Relaxed structures: Zr2Sn2S7Se

In Zr2Sn2S7Se, one S atom in 14 (site 5 of 5) was replaced by P, Cl or As. All runs used one cell of 24 atoms, in which the atoms and the lattice relaxed.

Zr2Sn2S7Se (Cm), relaxed in PBE:
{"group": "Cm", "cell": {"a": 12.985, "b": 7.524, "c": 7.388, "beta": 123.88}, "sites": [["S", "2a", 0.3714, 0, 0.6084], ["S", "2a", 0.3724, 0.5, 0.6096], ["S", "2a", 0.3859, 0, 0.1399], ["S", "4b", 0.1222, 0.2624, 0.6294], ["S", "4b", 0.1295, 0.2629, 0.1343], ["Se", "2a", 0.373, 0.5, 0.1068], ["Sn", "4b", 0.3766, 0.2501, 0.368], ["Zr", "2a", 0.1072, 0.5, 0.8735], ["Zr", "2a", 0.1335, 0.5, 0.3985]]}

P substituting for S (site 5 of 5) in Zr2Sn2S7Se (Cm), 1 in 14, spin-polarized, relaxed in PBE:
24
Lattice="0 -7.554 0 2.3696 -3.777 6.1584 -10.8752 3.777 5.8199" pbc="T T T"
S -3.122 -5.56 2.291
S -3.122 -1.994 2.291
S 0.07 -7.554 2.413
S 0.066 -3.777 2.424
Sn -1.005 -5.693 3.857
Zr -4.079 -3.777 3.887
Sn -1.005 -1.861 3.857
S -8.735 0 4.905
S -5.451 -5.547 5.073
Se -8.8 -3.777 5.144
S -5.451 -2.007 5.073
S 1.22 -9.33 5.341
S 1.22 -5.778 5.341
S -1.983 -3.777 5.34
Se -2.04 -7.554 5.518
Zr -6.417 -3.777 6.589
Zr 0.449 -7.554 6.981
S -7.578 -5.576 8.096
S -7.578 -1.978 8.096
S -4.381 -3.777 8.164
P -4.029 -7.554 8.457
Sn -5.44 -5.686 9.582
Zr -8.56 -3.777 9.619
Sn -5.44 -1.868 9.582

Cl substituting for S (site 5 of 5) in Zr2Sn2S7Se (Cm), 1 in 14, relaxed in PBE:
24
Lattice="0 -7.6632 0 2.2498 -3.8316 6.113 -10.809 3.8316 5.9596" pbc="T T T"
S -3.175 -5.625 2.177
S -3.175 -2.038 2.177
S 0 -7.663 2.308
S -0.014 -3.832 2.357
Zr -4.222 -3.832 3.638
Sn -1.09 -5.755 3.793
Sn -1.09 -1.908 3.793
S 1.124 -9.458 5.232
S 1.124 -5.869 5.232
S -5.41 -5.616 5.154
S -2.199 -3.832 5.204
S -5.41 -2.047 5.154
S -8.867 0 5.271
Se -2.15 -7.663 5.373
Se -8.66 -3.832 5.433
Zr 0.297 -7.663 6.82
Zr -6.169 -3.832 6.79
Cl -4.135 -7.663 8.336
S -7.396 -5.64 8.279
S -7.396 -2.024 8.279
S -4.308 -3.832 8.472
Zr -8.646 -3.832 9.59
Sn -5.467 -5.641 10.024
Sn -5.467 -2.022 10.024

As substituting for S (site 5 of 5) in Zr2Sn2S7Se (Cm), 1 in 14, spin-polarized, relaxed in PBE:
24
Lattice="0 -7.6153 0 2.4052 -3.8077 6.1392 -10.9099 3.8077 5.7526" pbc="T T T"
S -3.102 -5.588 2.337
S -3.102 -2.028 2.337
S 0.087 -7.615 2.43
S 0.093 -3.808 2.433
Sn -0.972 -5.739 3.867
Sn -0.972 -1.876 3.867
Zr -4.033 -3.808 3.973
S -8.75 0 4.814
S -5.507 -5.575 4.987
Se -8.853 -3.808 5.024
S -5.507 -2.04 4.987
S 1.248 -9.392 5.348
S 1.248 -5.839 5.348
S -1.923 -3.808 5.365
Se -2.006 -7.615 5.555
Zr -6.523 -3.808 6.506
Zr 0.494 -7.615 7.008
S -7.629 -5.609 8.015
S -4.43 -3.808 8.007
S -7.629 -2.006 8.015
As -3.922 -7.615 8.249
Sn -5.446 -5.722 9.454
Sn -5.446 -1.894 9.454
Zr -8.566 -3.808 9.572
